Relaxed structures: GaBP2

In GaBP2, every P atom was replaced by N, As or Sb. Each began in the structure of GaBP2, and the atoms and the lattice relaxed within its symmetry.

GaBP2 (P-4m2), relaxed in r2SCAN+D4 (VASP):
{"group": "P-4m2", "cell": {"a": 3.475, "c": 5.128}, "sites": [["B", "1a", 0, 0, 0], ["Ga", "1c", 0.5, 0.5, 0.5], ["P", "2g", 0, 0.5, 0.2106]]}

GaBP2 (P-4m2), relaxed in AM05 (SIESTA):
{"group": "P-4m2", "cell": {"a": 3.491, "c": 5.156}, "sites": [["B", "1a", 0, 0, 0], ["Ga", "1c", 0.5, 0.5, 0.5], ["P", "2g", 0, 0.5, 0.2092]]}

GaBN2 (P-4m2), relaxed in r2SCAN+D4 (VASP):
{"group": "P-4m2", "cell": {"a": 2.817, "c": 4.224}, "sites": [["B", "1a", 0, 0, 0], ["Ga", "1c", 0.5, 0.5, 0.5], ["N", "2g", 0, 0.5, 0.1999]]}

GaBN2 (P-4m2), relaxed in AM05 (SIESTA):
{"group": "P-4m2", "cell": {"a": 2.824, "c": 4.23}, "sites": [["B", "1a", 0, 0, 0], ["Ga", "1c", 0.5, 0.5, 0.5], ["N", "2g", 0, 0.5, 0.1985]]}

GaBAs2 (P-4m2), relaxed in r2SCAN+D4 (VASP):
{"group": "P-4m2", "cell": {"a": 3.646, "c": 5.348}, "sites": [["As", "2g", 0, 0.5, 0.2138], ["B", "1a", 0, 0, 0], ["Ga", "1c", 0.5, 0.5, 0.5]]}

GaBSb2 (P-4m2), relaxed in r2SCAN (VASP):
{"group": "P-4m2", "cell": {"a": 3.996, "c": 5.81}, "sites": [["B", "1a", 0, 0, 0], ["Ga", "1c", 0.5, 0.5, 0.5], ["Sb", "2g", 0, 0.5, 0.2177]]}

GaBSb2 (P-4m2), relaxed in r2SCAN+D4 (VASP):
{"group": "P-4m2", "cell": {"a": 3.982, "c": 5.791}, "sites": [["B", "1a", 0, 0, 0], ["Ga", "1c", 0.5, 0.5, 0.5], ["Sb", "2g", 0, 0.5, 0.2178]]}

GaBAs2 (P-4m2), held on the lattice of GaBP2, relaxed in r2SCAN (VASP):
{"group": "P-4m2", "cell": {"a": 3.488, "c": 5.144}, "sites": [["As", "2g", 0, 0.5, 0.2119], ["B", "1a", 0, 0, 0], ["Ga", "1c", 0.5, 0.5, 0.5]]}

GaBAs2 (P-4m2), held on the lattice of GaBP2, relaxed in PBEsol (VASP):
{"group": "P-4m2", "cell": {"a": 3.472, "c": 5.132}, "sites": [["As", "2g", 0, 0.5, 0.2106], ["B", "1a", 0, 0, 0], ["Ga", "1c", 0.5, 0.5, 0.5]]}

GaBAs2 (P-4m2), held on the lattice of GaBP2, relaxed in LDA (GPAW):
{"group": "P-4m2", "cell": {"a": 3.46, "c": 5.136}, "sites": [["As", "2g", 0, 0.5, 0.2087], ["B", "1a", 0, 0, 0], ["Ga", "1c", 0.5, 0.5, 0.5]]}

GaBAs2 (P-4m2), held on the lattice of GaBP2, relaxed in r2SCAN+D4 (VASP):
{"group": "P-4m2", "cell": {"a": 3.475, "c": 5.127}, "sites": [["As", "2g", 0, 0.5, 0.2117], ["B", "1a", 0, 0, 0], ["Ga", "1c", 0.5, 0.5, 0.5]]}
